Monoclinic Cs3Rb2I5 from first principles

The starting structure is a calculated one from the Alexandria database (agm005596712).

HSE06: hybrid DFT (our DFT code), gave the structure
G0W0@r2SCAN: many-body GW (VASP), at the HSE06 geometry
r2SCAN: meta-GGA DFT (our DFT code), relaxed for itself

Computing times, on virtual CPUs of a shared AMD EPYC server
Method | k-points | One run
HSE06 (our DFT code) | 5×5×5 | 72 s on 12 CPUs
r2SCAN (our DFT code) | 5×5×5 | 1.7 min on 2 CPUs
mBEEF (VASP) | 5×5×5 | not given
r2SCAN+rVV10+SOC (our DFT code) | 5×5×5 | 82 s on 8 CPUs
HISS (our DFT code) | 3×3×3 | 47 s on 4 CPUs
G0W0@r2SCAN (VASP) | 4×4×4 | not given
One run is the wall time to compute the 10-atom cell from scratch, at fixed geometry with those k-points, plus any analysis of its bands, orbitals and charges, which differs between methods. Semilocal runs correct the energies, forces and stresses of HISS (our DFT code) for a coarse k-mesh, and a single run's time leaves them out.

The G0W0@r2SCAN gap is rough, as its basis and k-mesh aren't fully converged. Spin-orbit coupling is left out of the properties listed below, though the crystal holds I. The formation energy's elemental references include the I2 molecule.

The crystal is monoclinic (C2/m). Its primitive cell in JSON:
{"lattice_angstrom": [[0.0, -5.4225, 0.0], [-8.988, 2.7112, 0.0194], [-2.4544, 2.7112, -11.5643]], "species": ["Rb", "Rb", "I", "I", "I", "I", "I", "Cs", "Cs", "Cs"], "fractional": [[0.5989, 0.7943, 0.4034], [0.4011, 0.2057, 0.5966], [0.0, 0.5, 0.5], [0.8028, 0.9169, 0.6887], [0.1972, 0.0831, 0.3113], [0.5973, 0.3024, 0.8921], [0.4027, 0.6976, 0.1079], [0.0, 0.0, 0.0], [0.7963, 0.3897, 0.203], [0.2037, 0.6103, 0.797]]}

Property | HSE06 | G0W0@r2SCAN | r2SCAN
Band gap (eV) | 4.81 | 6.06 | 4.44
Formation energy (eV/atom) | −1.740 | n/a | −1.876
Volume per atom (Å³) | 56.39 | n/a | 55.57
Harmonic-mean electron mass (m_e) | n/a | n/a | 0.355

In HSE06 the gap is direct.

At 0 K, PBEsol in our DFT code finds no imaginary vibration at the zone centre.